Relaxed structures: Hf5S3Se5Te2

Biaxial strain was applied to Hf5S3Se5Te2 in the (0001) plane. Positive strain is tensile. The atoms and the rest of the lattice relaxed, so that the only stress is the imposed one.

Hf5S3Se5Te2 (P3m1), +1.5% biaxial strain in the (0001) plane, relaxed in r2SCAN+D3(BJ):
{"group": "P3m1", "cell": {"a": 3.807, "c": 31.02}, "sites": [["Hf", "1b", "1/3", "2/3", 0.2007], ["Hf", "1b", "1/3", "2/3", 0.3961], ["Hf", "1b", "1/3", "2/3", 0.6097], ["Hf", "1b", "1/3", "2/3", 0.8016], ["Hf", "1b", "1/3", "2/3", 0.9944], ["S", "1a", 0, 0, 0.758], ["S", "1c", "2/3", "1/3", 0.0373], ["S", "1c", "2/3", "1/3", 0.8452], ["Se", "1a", 0, 0, 0.3481], ["Se", "1a", 0, 0, 0.5602], ["Se", "1a", 0, 0, 0.9442], ["Se", "1c", "2/3", "1/3", 0.2487], ["Se", "1c", "2/3", "1/3", 0.6591], ["Te", "1a", 0, 0, 0.141], ["Te", "1c", "2/3", "1/3", 0.4558]]}

Hf5S3Se5Te2 (P3m1), +1.5% biaxial strain in the (0001) plane, relaxed in rVV10:
{"group": "P3m1", "cell": {"a": 3.843, "c": 30.953}, "sites": [["Hf", "1b", "1/3", "2/3", 0.2004], ["Hf", "1b", "1/3", "2/3", 0.3962], ["Hf", "1b", "1/3", "2/3", 0.6103], ["Hf", "1b", "1/3", "2/3", 0.8018], ["Hf", "1b", "1/3", "2/3", 0.9941], ["S", "1a", 0, 0, 0.7574], ["S", "1c", "2/3", "1/3", 0.0377], ["S", "1c", "2/3", "1/3", 0.8462], ["Se", "1a", 0, 0, 0.3471], ["Se", "1a", 0, 0, 0.5595], ["Se", "1a", 0, 0, 0.9427], ["Se", "1c", "2/3", "1/3", 0.2494], ["Se", "1c", "2/3", "1/3", 0.6608], ["Te", "1a", 0, 0, 0.1393], ["Te", "1c", "2/3", "1/3", 0.4572]]}

Hf5S3Se5Te2 (P3m1), +3% biaxial strain in the (0001) plane, relaxed in r2SCAN+D3(BJ):
{"group": "P3m1", "cell": {"a": 3.863, "c": 30.777}, "sites": [["Hf", "1b", "1/3", "2/3", 0.2006], ["Hf", "1b", "1/3", "2/3", 0.3961], ["Hf", "1b", "1/3", "2/3", 0.6098], ["Hf", "1b", "1/3", "2/3", 0.8017], ["Hf", "1b", "1/3", "2/3", 0.9944], ["S", "1a", 0, 0, 0.7586], ["S", "1c", "2/3", "1/3", 0.0367], ["S", "1c", "2/3", "1/3", 0.8448], ["Se", "1a", 0, 0, 0.3486], ["Se", "1a", 0, 0, 0.5607], ["Se", "1a", 0, 0, 0.9447], ["Se", "1c", "2/3", "1/3", 0.248], ["Se", "1c", "2/3", "1/3", 0.6587], ["Te", "1a", 0, 0, 0.1412], ["Te", "1c", "2/3", "1/3", 0.4554]]}

Hf5S3Se5Te2 (P3m1), +3% biaxial strain in the (0001) plane, relaxed in rVV10:
{"group": "P3m1", "cell": {"a": 3.9, "c": 30.681}, "sites": [["Hf", "1b", "1/3", "2/3", 0.2003], ["Hf", "1b", "1/3", "2/3", 0.3962], ["Hf", "1b", "1/3", "2/3", 0.6104], ["Hf", "1b", "1/3", "2/3", 0.8019], ["Hf", "1b", "1/3", "2/3", 0.994], ["S", "1a", 0, 0, 0.758], ["S", "1c", "2/3", "1/3", 0.0371], ["S", "1c", "2/3", "1/3", 0.8457], ["Se", "1a", 0, 0, 0.3476], ["Se", "1a", 0, 0, 0.56], ["Se", "1a", 0, 0, 0.943], ["Se", "1c", "2/3", "1/3", 0.2489], ["Se", "1c", "2/3", "1/3", 0.6606], ["Te", "1a", 0, 0, 0.1394], ["Te", "1c", "2/3", "1/3", 0.457]]}

Hf5S3Se5Te2 (P3m1), +4.5% biaxial strain in the (0001) plane, relaxed in r2SCAN+D3(BJ):
{"group": "P3m1", "cell": {"a": 3.919, "c": 30.527}, "sites": [["Hf", "1b", "1/3", "2/3", 0.2004], ["Hf", "1b", "1/3", "2/3", 0.3961], ["Hf", "1b", "1/3", "2/3", 0.61], ["Hf", "1b", "1/3", "2/3", 0.8018], ["Hf", "1b", "1/3", "2/3", 0.9943], ["S", "1a", 0, 0, 0.7593], ["S", "1c", "2/3", "1/3", 0.0359], ["S", "1c", "2/3", "1/3", 0.8443], ["Se", "1a", 0, 0, 0.3491], ["Se", "1a", 0, 0, 0.5614], ["Se", "1a", 0, 0, 0.9449], ["Se", "1c", "2/3", "1/3", 0.2474], ["Se", "1c", "2/3", "1/3", 0.6585], ["Te", "1a", 0, 0, 0.1413], ["Te", "1c", "2/3", "1/3", 0.4552]]}

Hf5S3Se5Te2 (P3m1), +4.5% biaxial strain in the (0001) plane, relaxed in rVV10:
{"group": "P3m1", "cell": {"a": 3.956, "c": 30.385}, "sites": [["Hf", "1b", "1/3", "2/3", 0.2002], ["Hf", "1b", "1/3", "2/3", 0.3962], ["Hf", "1b", "1/3", "2/3", 0.6105], ["Hf", "1b", "1/3", "2/3", 0.8019], ["Hf", "1b", "1/3", "2/3", 0.994], ["S", "1a", 0, 0, 0.7586], ["S", "1c", "2/3", "1/3", 0.0364], ["S", "1c", "2/3", "1/3", 0.8452], ["Se", "1a", 0, 0, 0.348], ["Se", "1a", 0, 0, 0.5605], ["Se", "1a", 0, 0, 0.9433], ["Se", "1c", "2/3", "1/3", 0.2484], ["Se", "1c", "2/3", "1/3", 0.6603], ["Te", "1a", 0, 0, 0.1396], ["Te", "1c", "2/3", "1/3", 0.4568]]}

Hf5S3Se5Te2 (P3m1), +4.5% biaxial strain in the (0001) plane, other dimensions held, relaxed in r2SCAN+D3(BJ):
{"group": "P3m1", "cell": {"a": 3.919, "c": 31.238}, "sites": [["Hf", "1b", "1/3", "2/3", 0.2007], ["Hf", "1b", "1/3", "2/3", 0.3961], ["Hf", "1b", "1/3", "2/3", 0.6097], ["Hf", "1b", "1/3", "2/3", 0.8016], ["Hf", "1b", "1/3", "2/3", 0.9944], ["S", "1a", 0, 0, 0.76], ["S", "1c", "2/3", "1/3", 0.0352], ["S", "1c", "2/3", "1/3", 0.8433], ["Se", "1a", 0, 0, 0.35], ["Se", "1a", 0, 0, 0.562], ["Se", "1a", 0, 0, 0.946], ["Se", "1c", "2/3", "1/3", 0.2468], ["Se", "1c", "2/3", "1/3", 0.6572], ["Te", "1a", 0, 0, 0.1428], ["Te", "1c", "2/3", "1/3", 0.454]]}

Hf5S3Se5Te2 (P3m1), +4.5% biaxial strain in the (0001) plane, other dimensions held, relaxed in rVV10:
{"group": "P3m1", "cell": {"a": 3.956, "c": 31.221}, "sites": [["Hf", "1b", "1/3", "2/3", 0.2007], ["Hf", "1b", "1/3", "2/3", 0.3962], ["Hf", "1b", "1/3", "2/3", 0.6099], ["Hf", "1b", "1/3", "2/3", 0.8016], ["Hf", "1b", "1/3", "2/3", 0.9944], ["S", "1a", 0, 0, 0.7593], ["S", "1c", "2/3", "1/3", 0.0358], ["S", "1c", "2/3", "1/3", 0.8439], ["Se", "1a", 0, 0, 0.3492], ["Se", "1a", 0, 0, 0.5611], ["Se", "1a", 0, 0, 0.9447], ["Se", "1c", "2/3", "1/3", 0.2477], ["Se", "1c", "2/3", "1/3", 0.6586], ["Te", "1a", 0, 0, 0.1414], ["Te", "1c", "2/3", "1/3", 0.4554]]}
